Relaxed structures: VFeCoSi

One point defect at a time was put into VFeCoSi: Co-on-V antisite; Co-on-Fe antisite. The perfect cell has 32 atoms. Its lattice was held, and the atoms relaxed.

VFeCoSi (F-43m), spin-polarized, relaxed in PBE (Quantum ESPRESSO):
{"group": "F-43m", "cell": {"a": 5.649}, "sites": [["Co", "4d", 0.25, 0.25, 0.75], ["Fe", "4c", 0.25, 0.25, 0.25], ["Si", "4a", 0, 0, 0], ["V", "4b", 0, 0, 0.5]]}

A neutral Co-on-V antisite in VFeCoSi (F-43m), 32-atom cell, spin-polarized, relaxed in PBE (Quantum ESPRESSO):
{"group": "F-43m", "cell": {"a": 11.298}, "sites": [["Co", "4d", 0.25, 0.25, 0.75], ["Co", "16e", 0.1242, 0.1242, 0.6242], ["Co", "16e", 0.126, 0.126, 0.126], ["Fe", "16e", 0.1242, 0.1242, 0.8758], ["Fe", "16e", 0.1243, 0.1243, 0.3757], ["Si", "4a", 0, 0, 0], ["Si", "4b", 0, 0, 0.5], ["Si", "24g", 0.0013, 0.25, 0.75], ["V", "4c", 0.25, 0.25, 0.25], ["V", "24f", 0, 0, 0.2495]]}

A neutral Co-on-Fe antisite in VFeCoSi (F-43m), 32-atom cell, spin-polarized, relaxed in PBE (Quantum ESPRESSO):
{"group": "F-43m", "cell": {"a": 11.298}, "sites": [["Co", "4a", 0, 0, 0], ["Co", "4c", 0.25, 0.25, 0.25], ["Co", "4d", 0.25, 0.25, 0.75], ["Co", "24f", 0, 0, 0.2489], ["Fe", "4b", 0, 0, 0.5], ["Fe", "24g", 0.0003, 0.25, 0.75], ["Si", "16e", 0.1246, 0.1246, 0.6246], ["Si", "16e", 0.1251, 0.1251, 0.1251], ["V", "16e", 0.125, 0.125, 0.375], ["V", "16e", 0.1261, 0.1261, 0.8739]]}
